Relaxed structures: SnGe2Si5

In SnGe2Si5, every Si atom was replaced by C or Pb. Each began in the structure of SnGe2Si5, and the atoms and the lattice relaxed within its symmetry.

SnGe2Si5 (R3m), relaxed in r2SCAN (our DFT code):
{"group": "R3m", "cell": {"a": 3.985, "c": 39.138}, "sites": [["Ge", "3a", 0, 0, 0.6255], ["Ge", "3a", 0, 0, 0.6885], ["Si", "3a", 0, 0, 0.1205], ["Si", "3a", 0, 0, 0.375], ["Si", "3a", 0, 0, 0.4352], ["Si", "3a", 0, 0, 0.8793], ["Si", "3a", 0, 0, 0.9391], ["Sn", "3a", 0, 0, 0.1869]]}

SnGe2Si5 (R3m), relaxed in PBEsol (our DFT code):
{"group": "R3m", "cell": {"a": 3.975, "c": 39.068}, "sites": [["Ge", "3a", 0, 0, 0.3114], ["Ge", "3a", 0, 0, 0.3744], ["Si", "3a", 0, 0, 0.0609], ["Si", "3a", 0, 0, 0.1206], ["Si", "3a", 0, 0, 0.5648], ["Si", "3a", 0, 0, 0.6249], ["Si", "3a", 0, 0, 0.8796], ["Sn", "3a", 0, 0, 0.8133]]}

SnGe2Si5 (R3m), relaxed in MS2 (VASP):
{"group": "R3m", "cell": {"a": 3.982, "c": 39.141}, "sites": [["Ge", "3a", 0, 0, 0.6255], ["Ge", "3a", 0, 0, 0.6885], ["Si", "3a", 0, 0, 0.1204], ["Si", "3a", 0, 0, 0.3752], ["Si", "3a", 0, 0, 0.4352], ["Si", "3a", 0, 0, 0.8794], ["Si", "3a", 0, 0, 0.9389], ["Sn", "3a", 0, 0, 0.1869]]}

SnGe2C5 (R3m), unstable to distortion according to a learned potential, relaxed in PBEsol (our DFT code):
{"group": "R3m", "cell": {"a": 3.179, "c": 31.776}, "sites": [["C", "3a", 0, 0, 0.1166], ["C", "3a", 0, 0, 0.3865], ["C", "3a", 0, 0, 0.4337], ["C", "3a", 0, 0, 0.8821], ["C", "3a", 0, 0, 0.9299], ["Ge", "3a", 0, 0, 0.6197], ["Ge", "3a", 0, 0, 0.6969], ["Sn", "3a", 0, 0, 0.1846]]}

SnGe2Pb5 (R3m), unstable to distortion according to a learned potential, relaxed in PBEsol (our DFT code):
{"group": "R3m", "cell": {"a": 4.636, "c": 45.839}, "sites": [["Ge", "3a", 0, 0, 0.3173], ["Ge", "3a", 0, 0, 0.371], ["Pb", "3a", 0, 0, 0.0555], ["Pb", "3a", 0, 0, 0.121], ["Pb", "3a", 0, 0, 0.5675], ["Pb", "3a", 0, 0, 0.6328], ["Pb", "3a", 0, 0, 0.874], ["Sn", "3a", 0, 0, 0.811]]}

SnGe2Pb5 (R3m), unstable to distortion according to a learned potential, relaxed in MS2 (VASP):
{"group": "R3m", "cell": {"a": 4.62, "c": 45.749}, "sites": [["Ge", "3a", 0, 0, 0.3171], ["Ge", "3a", 0, 0, 0.3711], ["Pb", "3a", 0, 0, 0.056], ["Pb", "3a", 0, 0, 0.1211], ["Pb", "3a", 0, 0, 0.5672], ["Pb", "3a", 0, 0, 0.6322], ["Pb", "3a", 0, 0, 0.8742], ["Sn", "3a", 0, 0, 0.8112]]}
